Relaxed structures: HfZrO4

One point defect at a time was put into HfZrO4: O vacancy (next to 2 Hf and 1 Zr); Zr-on-Hf antisite. The perfect cell has 36 atoms. Its lattice was held, and the atoms relaxed.

HfZrO4 (P21/c), relaxed in LDA (VASP):
{"group": "P2_1/c", "cell": {"a": 5.769, "b": 4.798, "c": 5.768, "beta": 112.5}, "sites": [["Hf", "2a", 0, 0, 0], ["O", "4e", 0.15, 0.6966, 0.8447], ["O", "4e", 0.3452, 0.192, 0.1496], ["Zr", "2d", 0.5, 0, 0.5]]}

A neutral O vacancy (next to 2 Hf and 1 Zr) in HfZrO4 (P21/c), 36-atom cell, relaxed in LDA (VASP):
35
Lattice="-2.2149 4.7983 5.3255 -5.7689 -4.7983 -0.008 3.554 -4.7983 5.3335" pbc="T T T"
Zr -2.888 -2.379 0.013
O -4.105 -3.884 0.785
O 0.101 -0.947 1.813
O -2.788 -1.479 1.881
Zr -4.004 -4.811 2.666
Hf -1.12 -2.388 2.668
Zr -4.083 -0.057 2.71
O -2.342 -3.84 3.486
O -5.25 -3.299 3.475
O 0.536 -3.338 3.46
O -2.348 0.944 3.453
O -0.986 -6.227 4.49
O -3.879 -5.722 4.525
O -0.992 -1.43 4.492
O -3.837 -0.934 4.574
Hf -2.212 -4.789 5.319
Zr -5.068 -2.396 5.332
Zr 0.652 -2.423 5.327
Hf -7.953 -0.006 5.293
Hf -2.18 0.068 5.307
O 2.351 -3.358 6.133
O -0.524 0.947 6.144
O -0.558 -3.889 6.155
O -3.404 -3.341 6.171
O -3.43 1.464 6.158
O -2.142 -5.786 7.12
O -2.1 -0.93 7.142
O -4.982 -1.472 7.205
O 0.781 -1.479 7.182
Hf -3.302 -2.377 7.986
Hf 2.416 -2.433 7.964
Zr -0.431 -0.01 7.994
O -4.507 -3.862 8.81
O -1.661 -3.311 8.804
O -0.28 -0.941 9.859

A neutral Zr-on-Hf antisite in HfZrO4 (P21/c), 36-atom cell, relaxed in LDA (VASP):
36
Lattice="-2.2149 4.7983 5.3255 -5.7689 -4.7983 -0.008 3.554 -4.7983 5.3335" pbc="T T T"
Zr -2.884 -2.399 -0.004
Zr 0 0 0
O -4.096 -3.871 0.809
O -2.761 -1.47 1.859
O 0.112 -0.95 1.855
Zr -3.987 -4.805 2.664
Hf -1.11 -2.402 2.666
Zr -3.992 0 2.659
Hf -1.107 2.399 2.663
O -2.315 -3.856 3.494
O -5.216 -3.327 3.452
O 0.548 -3.321 3.469
O -2.321 0.949 3.489
O -1.007 -6.258 4.5
O -3.872 -5.723 4.531
O -6.76 -1.463 4.487
O -1.01 -1.452 4.5
O -3.873 -0.924 4.523
Hf -2.212 -4.802 5.328
Zr -5.09 -2.407 5.317
Zr 0.661 -2.391 5.335
Hf -2.218 0.004 5.323
O -0.557 -3.875 6.128
O -0.558 0.924 6.12
O -3.42 -3.346 6.151
O 2.331 -3.336 6.164
O -3.423 1.46 6.151
O -2.108 -5.747 7.162
O -4.978 -1.477 7.182
O 0.786 -1.472 7.199
O -2.115 -0.943 7.157
Hf -3.32 -2.396 7.985
Zr -0.443 0.007 7.987
O -4.542 -3.848 8.796
O -1.669 -3.329 8.792
O -0.333 -0.927 9.842
